Relaxed structures: PuGa6

In PuGa6, one Pu atom in 4 was replaced by Ti, La or Hf. All runs used one cell of 28 atoms, in which the atoms and the lattice relaxed.

PuGa6 (P4/nbm), spin-polarized, not the ground state, relaxed in PBEsol:
{"group": "P4/nbm", "origin": 2, "cell": {"a": 5.839, "c": 7.593}, "sites": [["Ga", "4g", 0.25, 0.25, 0.1591], ["Ga", "8m", 0.066, 0.566, 0.3511], ["Pu", "2c", 0.25, 0.75, 0]]}

PuGa6 (P4/nbm), spin-polarized, not the ground state, relaxed in r2SCAN:
{"group": "P4/nbm", "origin": 2, "cell": {"a": 5.96, "c": 7.633}, "sites": [["Ga", "4g", 0.25, 0.25, 0.1596], ["Ga", "8m", 0.0462, 0.5462, 0.3462], ["Pu", "2c", 0.25, 0.75, 0]]}

Ti substituting for Pu in PuGa6 (P4/nbm), 1 in 4, spin-polarized, not the ground state, relaxed in PBEsol:
{"group": "I-4m2", "cell": {"a": 8.202, "c": 15.048}, "sites": [["Ga", "8i", 0, 0.1772, 0.8262], ["Ga", "8i", 0, 0.1792, 0.3246], ["Ga", "8i", 0, 0.3187, 0.6755], ["Ga", "8i", 0, 0.3238, 0.1772], ["Ga", "16j", 0.2443, 0.2473, 0.0793], ["Pu", "2b", 0, 0, 0.5], ["Pu", "4f", 0, 0.5, 0.5003], ["Ti", "2a", 0, 0, 0]]}

Ti substituting for Pu in PuGa6 (P4/nbm), 1 in 4, spin-polarized, not the ground state, relaxed in r2SCAN:
{"group": "I-4m2", "cell": {"a": 8.351, "c": 15.033}, "sites": [["Ga", "8i", 0, 0.1792, 0.8295], ["Ga", "8i", 0, 0.1851, 0.3231], ["Ga", "8i", 0, 0.3046, 0.6765], ["Ga", "8i", 0, 0.3235, 0.1757], ["Ga", "16j", 0.2453, 0.2493, 0.0803], ["Pu", "2b", 0, 0, 0.5], ["Pu", "4f", 0, 0.5, 0.5027], ["Ti", "2a", 0, 0, 0]]}

La substituting for Pu in PuGa6 (P4/nbm), 1 in 4, spin-polarized, not the ground state, relaxed in PBEsol:
{"group": "I-4m2", "cell": {"a": 8.314, "c": 15.215}, "sites": [["Ga", "8i", 0, 0.1784, 0.3222], ["Ga", "8i", 0, 0.1998, 0.8251], ["Ga", "8i", 0, 0.3154, 0.1754], ["Ga", "8i", 0, 0.3159, 0.6736], ["Ga", "16j", 0.2447, 0.249, 0.4201], ["La", "2a", 0, 0, 0], ["Pu", "2b", 0, 0, 0.5], ["Pu", "4f", 0, 0.5, 0.0005]]}

Hf substituting for Pu in PuGa6 (P4/nbm), 1 in 4, spin-polarized, not the ground state, relaxed in PBEsol:
{"group": "I-4m2", "cell": {"a": 8.216, "c": 15.053}, "sites": [["Ga", "8i", 0, 0.1787, 0.8252], ["Ga", "8i", 0, 0.1796, 0.3246], ["Ga", "8i", 0, 0.3193, 0.6751], ["Ga", "8i", 0, 0.323, 0.177], ["Ga", "16j", 0.2453, 0.2479, 0.0794], ["Hf", "2a", 0, 0, 0], ["Pu", "2b", 0, 0, 0.5], ["Pu", "4f", 0, 0.5, 0.0001]]}

Hf substituting for Pu in PuGa6 (P4/nbm), 1 in 4, spin-polarized, not the ground state, relaxed in r2SCAN:
{"group": "I-4m2", "cell": {"a": 8.342, "c": 15.064}, "sites": [["Ga", "8i", 0, 0.1805, 0.8263], ["Ga", "8i", 0, 0.1856, 0.3251], ["Ga", "8i", 0, 0.3112, 0.6753], ["Ga", "8i", 0, 0.3197, 0.1766], ["Ga", "16j", 0.2449, 0.2472, 0.0802], ["Hf", "2a", 0, 0, 0], ["Pu", "2b", 0, 0, 0.5], ["Pu", "4f", 0, 0.5, 0.5005]]}
